Computed properties of Pd3Ga2AlI2 (I-4m2)

Pd3Ga2AlI2 was derived from Pd3In2AlI2 (I-4m2; itself made from Pd5AlI2 by substitution) by replacing In by Ga.

The geometry is from PBE+D3(BJ) (VASP, 450 eV cutoff) under symmetry constraints.

Computing times, on virtual CPUs of a shared server
Method | k-points | Work | Runs | Total CPU time
PBE+D3(BJ) (VASP) | 10×10×10 | 5 cells of 8 atoms, relaxed | 34 | 1.8 h
This crystal was computed as one of a series. A total includes any relaxation, mostly from another method's geometry, and further runs for band edges, spin states, other properties or references, whose cells and meshes can differ.

A machine-learned potential finds that this structure, once disturbed, distorts and gains at least 100 meV per atom. The formation energy's elemental references include the I2 molecule. The density of states is a broadened average over interpolated bands, and can be 20% or more from the value at the Fermi level itself.

Method | Formation energy (eV/atom) | Volume per atom (Å³) | Density of states at E_F (states/eV per atom)
PBE+D3(BJ) | −0.508 | 20.34 | 0.30

It has no band gap in PBE+D3(BJ), and the states at the Fermi level are mainly Pd d and I p.

{"space_group": "I-4m2 (No. 119)", "abc_angstrom": [3.744, 3.744, 23.212], "angles": [90, 90, 90], "sites": [["Al", "2b", 0, 0, 0.5], ["Pd", "4f", 0.5, 0, 0.0901], ["Pd", "2a", 0, 0, 0], ["Ga", "4f", 0, 0.5, 0.0875], ["I", "4e", 0, 0, 0.1875]]}